Relaxed structures: FeCo4Pt

In FeCo4Pt, every Pt atom was replaced by Mn, Ni or Pd. Each began in the structure of FeCo4Pt, and the atoms and the lattice relaxed within its symmetry.

FeCo4Pt (P6/mmm), spin-polarized, relaxed in rVV10 (our DFT code):
{"group": "P6/mmm", "cell": {"a": 4.068, "c": 5.13}, "sites": [["Co", "4h", "1/3", "2/3", 0.235], ["Fe", "1a", 0, 0, 0], ["Pt", "1b", 0, 0, 0.5]]}

FeCo4Mn (P6/mmm), spin-polarized, relaxed in rVV10 (our DFT code):
{"group": "P6/mmm", "cell": {"a": 4.096, "c": 4.832}, "sites": [["Co", "4h", "1/3", "2/3", 0.2506], ["Fe", "1a", 0, 0, 0], ["Mn", "1b", 0, 0, 0.5]]}

FeCo4Mn (P6/mmm), spin-polarized, relaxed in r2SCAN (our DFT code):
{"group": "P6/mmm", "cell": {"a": 4.115, "c": 4.765}, "sites": [["Co", "4h", "1/3", "2/3", 0.2489], ["Fe", "1a", 0, 0, 0], ["Mn", "1b", 0, 0, 0.5]]}

FeCo4Ni (P6/mmm), spin-polarized, relaxed in rVV10 (our DFT code):
{"group": "P6/mmm", "cell": {"a": 4.003, "c": 4.912}, "sites": [["Co", "4h", "1/3", "2/3", 0.2483], ["Fe", "1a", 0, 0, 0], ["Ni", "1b", 0, 0, 0.5]]}

FeCo4Ni (P6/mmm), spin-polarized, relaxed in r2SCAN (our DFT code):
{"group": "P6/mmm", "cell": {"a": 3.991, "c": 4.813}, "sites": [["Co", "4h", "1/3", "2/3", 0.2456], ["Fe", "1a", 0, 0, 0], ["Ni", "1b", 0, 0, 0.5]]}

FeCo4Pd (P6/mmm), spin-polarized, relaxed in rVV10 (our DFT code):
{"group": "P6/mmm", "cell": {"a": 4.062, "c": 5.129}, "sites": [["Co", "4h", "1/3", "2/3", 0.2346], ["Fe", "1a", 0, 0, 0], ["Pd", "1b", 0, 0, 0.5]]}

FeCo4Pd (P6/mmm), spin-polarized, relaxed in r2SCAN (our DFT code):
{"group": "P6/mmm", "cell": {"a": 4.06, "c": 5.019}, "sites": [["Co", "4h", "1/3", "2/3", 0.2325], ["Fe", "1a", 0, 0, 0], ["Pd", "1b", 0, 0, 0.5]]}

FeCo4Ni (P6/mmm), held on the lattice of FeCo4Pt, spin-polarized, relaxed in PBEsol (VASP) (doubtful):
{"group": "P6/mmm", "cell": {"a": 3.981, "c": 5.023}, "sites": [["Co", "4h", "1/3", "2/3", 0.247], ["Fe", "1a", 0, 0, 0], ["Ni", "1b", 0, 0, 0.5]]}

FeCo4Ni (P6/mmm), held on the lattice of FeCo4Pt, spin-polarized, relaxed in rVV10 (our DFT code):
{"group": "P6/mmm", "cell": {"a": 4.068, "c": 5.13}, "sites": [["Co", "4h", "1/3", "2/3", 0.2462], ["Fe", "1a", 0, 0, 0], ["Ni", "1b", 0, 0, 0.5]]}

FeCo4Ni (P6/mmm), held on the lattice of FeCo4Pt, spin-polarized, relaxed in r2SCAN (our DFT code):
{"group": "P6/mmm", "cell": {"a": 4.049, "c": 5.049}, "sites": [["Co", "4h", "1/3", "2/3", 0.2422], ["Fe", "1a", 0, 0, 0], ["Ni", "1b", 0, 0, 0.5]]}
